Computed properties of TlInV2O6 (R-3)

This crystal was derived from InVO3 (R-3; itself made from V2O3 by substitution) by replacing 50% of the In by Tl in an ordered pattern, then rearranging the Tl and In atoms into a pattern of space group R-3.

How was it computed?
Quantum ESPRESSO relaxed the cell in PBEsol, with GBRV 1.5 ultrasoft PBEsol pseudopotentials, cutoffs of 50 Ry for the orbitals and 400 Ry for the density, and Gaussian smearing of 0.02 eV. That geometry also served for the hybrid PBE0 (VASP) and MS2 (VASP). A copy was also relaxed with the machine-learned potential PET-OMat-S.

Computing times, on virtual CPUs of a shared server
Method | k-points | One run
PBEsol (Quantum ESPRESSO) | 4×4×4 | 9.8 min on 8 CPUs
MS2 (VASP) | 4×4×4 | not given
PBE0 (VASP) | 2×2×2 | not given
PET-OMat-S | n/a | under 1 s on 1 CPU
One run is the wall time to compute the 20-atom cell from scratch, at fixed geometry with those k-points, plus any analysis of its bands, orbitals and charges, which differs between methods.

Spin-orbit coupling is left out of the properties listed below, though the crystal holds Tl.

Where are the atoms?
Trigonal, R-3 (No. 148, hexagonal axes), with a = 5.867 Å, c = 47.556 Å
O 18f (0.0206, 0.4337, 0.1319), 18f (0.3054, 0.2478, 0.0351)
V 6c (0, 0, 0.4724), 6c (0, 0, 0.0277)
Tl 6c (0, 0, 0.2771)
In 6c (0, 0, 0.2203)

V has 3 O at 1.69 Å.

What does the calculation predict?
Property | Method and value
Band gap (eV) | PBEsol gives 1.12, PBE0 gives 3.31, MS2 gives 1.72
Formation energy (eV/atom) | PBEsol gives −1.610
Volume per atom (Å³) | PBEsol gives 23.62, PET-OMat-S gives 25.37
Bulk modulus (GPa) | PET-OMat-S gives 7

In PBEsol the gap is nearly direct in this ordered cell; the valence edge is mainly V d; the conduction edge is mainly V d and O p.

What is known of its stability?
At 0 K, PET-OMat-S finds no imaginary vibration in a supercell of 80 atoms. In PBEsol another ordering, of space group R3, lies 9 meV/atom lower.